Computed properties of Zr8SiC3 (R-3m)

This crystal was built from Ti8SiC3 (R-3m; itself made from Ti2C by substitution) by replacing Ti by Zr.

We optimised the atoms and lattice with plane-wave r2SCAN in VASP, keeping the symmetry. For comparison we relaxed it with PBEsol (GPAW) and the machine-learned potential SevenNet-l3i5.

Computing times, on virtual CPUs of a shared Intel Xeon server
Method | k-points | One run
r2SCAN (VASP) | 7×7×7 | not given
PBEsol (GPAW) | 7×7×7 | 6.6 min on 8 CPUs
r2SCAN+rVV10 (VASP) | 7×7×7 | not given
SevenNet-l3i5 | n/a | under 1 s on 1 CPU
One run is the wall time to compute the 12-atom cell from scratch, at fixed geometry with those k-points, plus any analysis of its bands, orbitals and charges, which differs between methods.

The formation energy's elemental references include diamond-cubic C. Optical values are for the mean permittivity over polarisations, from direct transitions, broadened by 0.1 eV or more, and lack excitons, local fields and phonons. They have a k-mesh of their own (10×10×10), which can leave them a few per cent off. Free electrons have Gaussian fillings of 0.2 eV here, and an assumed damping of 0.1 eV. In tests on known metals, the reflectance of orange or red light was typically 5 points off, but up to 30 in coloured ones such as copper and gold. In tests on known crystals, the index and extinction at 193 nm were typically 0.1 off, and at times 0.6. The density of states is a broadened average over interpolated bands, and can be 20% or more from the value at the Fermi level itself.

The crystal is trigonal, R-3m (No. 166, hexagonal axes), with a = 6.740 Å, c = 17.363 Å. Its sites are C 9d (0, 1/2, 1/2); Si 3a (0, 0, 0); Zr 6c (0, 0, 0.2419), 18h (0.1650, 0.3300, 0.0957).

Property | r2SCAN | PBEsol | SevenNet-l3i5
Formation energy (eV/atom) | −0.613 | −0.554 | −0.579
Volume per atom (Å³) | 18.97 | 18.30 | 19.39
Reflectance at 589 nm (%) | 46.1 | 43.0 | n/a
Refractive index at 589 nm | 2.43 | 2.55 | n/a
Extinction coefficient at 193 nm | 1.96 | 2.00 | n/a
Bulk modulus (GPa) | n/a | n/a | 101
Density of states within 0.4 eV of E_F (states/eV per atom) | 0.50 | 0.56 | n/a

It has no band gap in r2SCAN, and the states at the Fermi level are mainly Zr d.

At 0 K, SevenNet-l3i5 finds no imaginary vibration at the zone centre.